Crystal record: Y3ZrO (Pm-3m)

The starting structure is a calculated one from the Alexandria database (agm001108956).

Method
We optimised the atoms and lattice with plane-wave r2SCAN in our DFT code, keeping the symmetry. For comparison we relaxed it with PBEsol (our DFT code).

Computing times, on virtual CPUs of a shared AMD EPYC server
Method | k-points | One run
r2SCAN (our DFT code) | 9×9×9 | 26 s on 1 CPU
PBEsol (our DFT code) | 9×9×9 | 18 s on 1 CPU
LAK (VASP) | 9×9×9 | not given
OFR2 (VASP) | 9×9×9 | not given
HSE06 (our DFT code) | 7×7×7 | 32 s on 4 CPUs
One run is the wall time to compute the 5-atom cell from scratch, at fixed geometry with those k-points, plus any analysis of its bands, orbitals and charges, which differs between methods.

The plasma energy is the unscreened one, from the bands' slopes on the Fermi surface, which was sampled on a fine grid of its own, and not on the k-mesh. It is not the plasmon's energy, which is shifted by transitions between bands. Among metals that have been measured, Drude fits to optical data mostly come within 10% of such values for simple and noble metals. They are up to about 40% lower for transition metals and their compounds, and lower still for strongly correlated ones. The resistivity is only the part that phonons cause in a perfect, ordered crystal, by the Boltzmann equation with harmonic phonons and no thermal expansion. ABINIT's is scaled to our DFT code's PBEsol plasma energy. In tests, half of 74 compounds measured 1.1 to 2 times r2SCAN's value, or 1.2 to 2.1 times PBEsol's, in part from their defects. A quarter measured more, carbides often several times as much, and a few about a third less than was computed. Oxides are less sure: in IrO₂, both functionals give only about a quarter of a clean crystal's value. With a mean free path under about 3 nm a real metal's resistivity begins to saturate. That is left out, and may be why PBEsol puts titanium's and vanadium's about 25% high. Vanadium's is 60% high in r2SCAN, which makes its coupling too strong.

Properties
Property | r2SCAN | PBEsol
Formation energy (eV/atom) | −1.160 | −1.137
Volume per atom (Å³) | 22.72 | 21.76
Resistivity from phonons at 300 K (mean over directions), in μΩ cm | 52.2 | 49.7
Drude plasma energy (mean over directions), in eV | 3.41 | 3.49

It has no band gap in r2SCAN, and the states at the Fermi level are mainly Y d and Zr d. It has none in HSE06 either.

Stability
At 0 K, r2SCAN finds no imaginary vibration in a supercell of 135 atoms, though the machine-learned potential SevenNet-l3i5 finds it unstable, with imaginary vibration in a supercell of 40 atoms (down to 30i cm⁻¹).

Structure
The crystal is cubic (Pm-3m). Its primitive cell in JSON:
{"lattice_angstrom": [[4.8435, 0.0, 0.0], [0.0, 4.8435, 0.0], [0.0, 0.0, 4.8435]], "species": ["O", "Y", "Y", "Y", "Zr"], "fractional": [[0.5, 0.5, 0.5], [0.0, 0.5, 0.5], [0.5, 0.0, 0.5], [0.5, 0.5, 0.0], [0.0, 0.0, 0.0]]}